Relaxed structures: InGa3P3Sb

In InGa3P3Sb, a fraction x of the Ga atoms was replaced by Al. Every composition used one cell of 8 atoms with 3 of these sites, and the atoms and the lattice relaxed.

InGa3P3Sb (Pm), relaxed in PBEsol (VASP):
{"group": "Pm", "cell": {"a": 7.008, "b": 4.042, "c": 7.027, "beta": 109.64}, "sites": [["Ga", "1a", 0.5132, 0, 0.4838], ["Ga", "1a", 0.998, 0, 0.0014], ["Ga", "1b", 0.5083, 0.5, 0.0196], ["In", "1b", 0.9791, 0.5, 0.4924], ["P", "1a", 0.3771, 0, 0.125], ["P", "1a", 0.8659, 0, 0.6371], ["P", "1b", 0.8707, 0.5, 0.1112], ["Sb", "1b", 0.3877, 0.5, 0.6296]]}

InGa3P3Sb (Pm), relaxed in GAM (VASP):
{"group": "Pm", "cell": {"a": 7.15, "b": 4.113, "c": 7.15, "beta": 109.68}, "sites": [["Ga", "1a", 0.5151, 0, 0.4846], ["Ga", "1a", 0.9961, 0, 0.9997], ["Ga", "1b", 0.5089, 0.5, 0.0205], ["In", "1b", 0.9784, 0.5, 0.4925], ["P", "1a", 0.3784, 0, 0.1267], ["P", "1a", 0.8662, 0, 0.6345], ["P", "1b", 0.8703, 0.5, 0.1127], ["Sb", "1b", 0.3866, 0.5, 0.629]]}

InAlGa2P3Sb (Pm), relaxed in r2SCAN (VASP):
{"group": "Pm", "cell": {"a": 7.029, "b": 4.06, "c": 7.042, "beta": 109.57}, "sites": [["Al", "1a", 0.9983, 0, 0.0012], ["Ga", "1a", 0.5128, 0, 0.485], ["Ga", "1b", 0.5086, 0.5, 0.0192], ["In", "1b", 0.9785, 0.5, 0.4922], ["P", "1a", 0.3771, 0, 0.1255], ["P", "1a", 0.8657, 0, 0.6378], ["P", "1b", 0.8716, 0.5, 0.11], ["Sb", "1b", 0.3873, 0.5, 0.629]]}

InAlGa2P3Sb (Pm), relaxed in PBEsol (VASP):
{"group": "Pm", "cell": {"a": 7.006, "b": 4.049, "c": 7.018, "beta": 109.52}, "sites": [["Al", "1a", 0.999, 0, 0.0022], ["Ga", "1a", 0.5128, 0, 0.4841], ["Ga", "1b", 0.5086, 0.5, 0.0192], ["In", "1b", 0.9783, 0.5, 0.4924], ["P", "1a", 0.3775, 0, 0.125], ["P", "1a", 0.8656, 0, 0.638], ["P", "1b", 0.8712, 0.5, 0.1104], ["Sb", "1b", 0.3871, 0.5, 0.6288]]}

InAlGa2P3Sb (Pm), relaxed in GAM (VASP):
{"group": "Pm", "cell": {"a": 7.116, "b": 4.103, "c": 7.122, "beta": 109.64}, "sites": [["Al", "1a", 0.9967, 0, 0.9995], ["Ga", "1a", 0.5143, 0, 0.485], ["Ga", "1b", 0.5094, 0.5, 0.0207], ["In", "1b", 0.9776, 0.5, 0.4921], ["P", "1a", 0.3756, 0, 0.1258], ["P", "1a", 0.8669, 0, 0.6376], ["P", "1b", 0.8732, 0.5, 0.1104], ["Sb", "1b", 0.3865, 0.5, 0.629]]}

InAlGa2P3Sb (Pm), relaxed in HSE06 (VASP):
{"group": "Pm", "cell": {"a": 7.031, "b": 4.058, "c": 7.046, "beta": 109.62}, "sites": [["Al", "1a", 0.998, 0, 0.0014], ["Ga", "1a", 0.5129, 0, 0.4847], ["Ga", "1b", 0.5082, 0.5, 0.0189], ["In", "1b", 0.9793, 0.5, 0.4927], ["P", "1a", 0.3765, 0, 0.125], ["P", "1a", 0.8663, 0, 0.6376], ["P", "1b", 0.8714, 0.5, 0.1108], ["Sb", "1b", 0.3874, 0.5, 0.6289]]}

InAl2GaP3Sb (Pm), relaxed in PBEsol (VASP):
{"group": "Pm", "cell": {"a": 7.002, "b": 4.058, "c": 7.034, "beta": 109.37}, "sites": [["Al", "1a", 0.5147, 0, 0.4813], ["Al", "1a", 0.9981, 0, 0.0032], ["Ga", "1b", 0.5073, 0.5, 0.0178], ["In", "1b", 0.9793, 0.5, 0.4938], ["P", "1a", 0.3755, 0, 0.1228], ["P", "1a", 0.8667, 0, 0.6403], ["P", "1b", 0.8705, 0.5, 0.1119], ["Sb", "1b", 0.388, 0.5, 0.629]]}

InAl3P3Sb (Pm), relaxed in PBEsol (VASP):
{"group": "Pm", "cell": {"a": 7.008, "b": 4.063, "c": 7.047, "beta": 109.53}, "sites": [["Al", "1a", 0.513, 0, 0.4809], ["Al", "1a", 0.997, 0, 0.0012], ["Al", "1b", 0.5084, 0.5, 0.0223], ["In", "1b", 0.9809, 0.5, 0.4934], ["P", "1a", 0.374, 0, 0.1221], ["P", "1a", 0.8661, 0, 0.638], ["P", "1b", 0.8707, 0.5, 0.1107], ["Sb", "1b", 0.3899, 0.5, 0.6312]]}

InAl3P3Sb (Pm), relaxed in GAM (VASP):
{"group": "Pm", "cell": {"a": 7.075, "b": 4.085, "c": 7.104, "beta": 109.64}, "sites": [["Al", "1a", 0.5146, 0, 0.4815], ["Al", "1a", 0.9951, 0, 0.9992], ["Al", "1b", 0.5094, 0.5, 0.0232], ["In", "1b", 0.9801, 0.5, 0.4934], ["P", "1a", 0.3759, 0, 0.1242], ["P", "1a", 0.8643, 0, 0.6373], ["P", "1b", 0.8697, 0.5, 0.1097], ["Sb", "1b", 0.3909, 0.5, 0.6314]]}

InAl3P3Sb (Pm), relaxed in HSE06 (VASP):
{"group": "Pm", "cell": {"a": 7.023, "b": 4.063, "c": 7.06, "beta": 109.62}, "sites": [["Al", "1a", 0.5131, 0, 0.4823], ["Al", "1a", 0.9968, 0, 0.0007], ["Al", "1b", 0.5083, 0.5, 0.0214], ["In", "1b", 0.981, 0.5, 0.4932], ["P", "1a", 0.3749, 0, 0.1232], ["P", "1a", 0.8658, 0, 0.6376], ["P", "1b", 0.8704, 0.5, 0.1105], ["Sb", "1b", 0.3897, 0.5, 0.631]]}
